Relaxed structures: Cu2MnSnS4

A uniaxial stress strained Cu2MnSnS4 along [100]. Positive strain is tensile. Indices refer to the conventional cell of the ordered crystal (I-42m). On the tetragonal axes of the simpler crystal in which Mn and Sn aren't told apart, [100] is of the type <110>. The atoms and the rest of the lattice relaxed, so that the only stress is the imposed one.

Cu2MnSnS4 (I-42m), -1.5% uniaxial strain along [100], spin-polarized, relaxed in PBE (Quantum ESPRESSO) (doubtful):
{"group": "I222", "cell": {"a": 5.435, "b": 5.556, "c": 10.955}, "sites": [["Cu", "4j", 0, 0.5, 0.2513], ["Mn", "2a", 0, 0, 0], ["S", "8k", 0.2424, 0.2444, 0.8655], ["Sn", "2c", 0, 0, 0.5]]}

Cu2MnSnS4 (I-42m), -0.75% uniaxial strain along [100], spin-polarized, relaxed in PBE (Quantum ESPRESSO) (doubtful):
{"group": "I222", "cell": {"a": 5.476, "b": 5.534, "c": 10.923}, "sites": [["Cu", "4j", 0, 0.5, 0.2506], ["Mn", "2a", 0, 0, 0], ["S", "8k", 0.243, 0.244, 0.8655], ["Sn", "2c", 0, 0, 0.5]]}

Cu2MnSnS4 (I-42m), +0.75% uniaxial strain along [100], spin-polarized, relaxed in PBE (Quantum ESPRESSO) (doubtful):
{"group": "I222", "cell": {"a": 5.491, "b": 5.559, "c": 10.864}, "sites": [["Cu", "4j", 0, 0.5, 0.2507], ["Mn", "2a", 0, 0, 0], ["S", "8k", 0.2431, 0.2442, 0.1346], ["Sn", "2c", 0, 0, 0.5]]}

Cu2MnSnS4 (I-42m), +1.5% uniaxial strain along [100], spin-polarized, relaxed in PBE (Quantum ESPRESSO) (doubtful):
{"group": "I222", "cell": {"a": 5.478, "b": 5.6, "c": 10.849}, "sites": [["Cu", "4j", 0, 0.5, 0.2514], ["Mn", "2a", 0, 0, 0], ["S", "8k", 0.2428, 0.2448, 0.1346], ["Sn", "2c", 0, 0, 0.5]]}

Cu2MnSnS4 (I-42m), +1.5% uniaxial strain along [100], other dimensions held, spin-polarized, relaxed in PBE (Quantum ESPRESSO) (doubtful):
{"group": "I222", "cell": {"a": 5.517, "b": 5.6, "c": 10.903}, "sites": [["Cu", "4j", 0, 0.5, 0.2509], ["Mn", "2a", 0, 0, 0], ["S", "8k", 0.2436, 0.2448, 0.1345], ["Sn", "2c", 0, 0, 0.5]]}
